Relaxed structures: NaAgIn2Te4

One point defect at a time was put into NaAgIn2Te4: Na vacancy; Na-on-Ag antisite; Ag-on-In antisite (site 2 of 2). The perfect cell has 32 atoms. Its lattice was held, and the atoms relaxed.

A neutral Na vacancy in NaAgIn2Te4 (I-4), 32-atom cell, relaxed in r2SCAN:
{"group": "I-4", "cell": {"a": 9.556, "c": 25.357}, "sites": [["Ag", "8g", 0.237, 0.248, 0.1217], ["In", "4e", 0, 0, 0.2529], ["In", "4f", 0, 0.5, 0.0017], ["In", "8g", 0.2432, 0.7536, 0.1217], ["Na", "2b", 0, 0, 0.5], ["Na", "2c", 0, 0.5, 0.25], ["Na", "2d", 0, 0.5, 0.75], ["Te", "8g", 0, 0.766, 0.8151], ["Te", "8g", 0.0009, 0.2656, 0.5664], ["Te", "8g", 0.0009, 0.2397, 0.3188], ["Te", "8g", 0.002, 0.7559, 0.0571]]}

A neutral Na vacancy in NaAgIn2Te4 (I-4), 32-atom cell, relaxed in PBEsol:
{"group": "I-4", "cell": {"a": 9.433, "c": 25.348}, "sites": [["Ag", "8g", 0.2346, 0.2477, 0.1209], ["In", "4e", 0, 0, 0.2534], ["In", "4f", 0, 0.5, 0.0018], ["In", "8g", 0.2421, 0.7542, 0.1215], ["Na", "2b", 0, 0, 0.5], ["Na", "2c", 0, 0.5, 0.25], ["Na", "2d", 0, 0.5, 0.75], ["Te", "8g", 0.0002, 0.7609, 0.0558], ["Te", "8g", 0.0026, 0.7593, 0.32], ["Te", "8g", 0.0039, 0.7662, 0.8158], ["Te", "8g", 0.0044, 0.2658, 0.5672]]}

A neutral Na-on-Ag antisite in NaAgIn2Te4 (I-4), 32-atom cell, relaxed in r2SCAN:
{"group": "I-4", "cell": {"a": 9.556, "c": 25.357}, "sites": [["Ag", "2b", 0, 0, 0.5], ["Ag", "2c", 0, 0.5, 0.25], ["Ag", "2d", 0, 0.5, 0.75], ["In", "4e", 0, 0, 0.2473], ["In", "4f", 0, 0.5, 0.0011], ["In", "8g", 0.2449, 0.2465, 0.6261], ["Na", "2a", 0, 0, 0], ["Na", "8g", 0.2464, 0.7531, 0.6263], ["Te", "8g", 0.0119, 0.2511, 0.5589], ["Te", "8g", 0.0126, 0.7534, 0.3075], ["Te", "8g", 0.013, 0.7486, 0.8107], ["Te", "8g", 0.0135, 0.2616, 0.0644]]}

A neutral Na-on-Ag antisite in NaAgIn2Te4 (I-4), 32-atom cell, relaxed in PBEsol:
{"group": "I-4", "cell": {"a": 9.433, "c": 25.348}, "sites": [["Ag", "2b", 0, 0, 0.5], ["Ag", "2c", 0, 0.5, 0.25], ["Ag", "2d", 0, 0.5, 0.75], ["In", "4e", 0, 0, 0.2468], ["In", "4f", 0, 0.5, 0.0014], ["In", "8g", 0.2437, 0.246, 0.6262], ["Na", "2a", 0, 0, 0], ["Na", "8g", 0.2453, 0.7537, 0.6266], ["Te", "8g", 0.0111, 0.2484, 0.5581], ["Te", "8g", 0.0122, 0.751, 0.3067], ["Te", "8g", 0.0125, 0.7453, 0.8103], ["Te", "8g", 0.0129, 0.2607, 0.0648]]}

A neutral Ag-on-In antisite (site 2 of 2) in NaAgIn2Te4 (I-4), 32-atom cell, spin-polarized, relaxed in r2SCAN:
{"group": "I-4", "cell": {"a": 9.556, "c": 25.357}, "sites": [["Ag", "2b", 0, 0, 0.5], ["Ag", "4e", 0, 0, 0.2509], ["Ag", "4f", 0, 0.5, 0.503], ["In", "2a", 0, 0, 0], ["In", "2c", 0, 0.5, 0.25], ["In", "2d", 0, 0.5, 0.75], ["In", "8g", 0.2445, 0.2542, 0.876], ["Na", "8g", 0.2459, 0.7538, 0.3772], ["Te", "8g", 0.0085, 0.2495, 0.8095], ["Te", "8g", 0.0143, 0.7498, 0.0592], ["Te", "8g", 0.0155, 0.7514, 0.5566], ["Te", "8g", 0.0169, 0.2508, 0.3102]]}

A neutral Ag-on-In antisite (site 2 of 2) in NaAgIn2Te4 (I-4), 32-atom cell, spin-polarized, relaxed in PBEsol (doubtful):
{"group": "I-4", "cell": {"a": 9.433, "c": 25.348}, "sites": [["Ag", "2b", 0, 0, 0.5], ["Ag", "4e", 0, 0, 0.251], ["Ag", "4f", 0, 0.5, 0.5029], ["In", "2a", 0, 0, 0], ["In", "2c", 0, 0.5, 0.25], ["In", "2d", 0, 0.5, 0.75], ["In", "8g", 0.2439, 0.7446, 0.6245], ["Na", "8g", 0.2466, 0.7526, 0.3778], ["Te", "8g", 0.0074, 0.2463, 0.8089], ["Te", "8g", 0.0145, 0.7518, 0.5559], ["Te", "8g", 0.0152, 0.2478, 0.3098], ["Te", "8g", 0.0164, 0.7462, 0.0583]]}
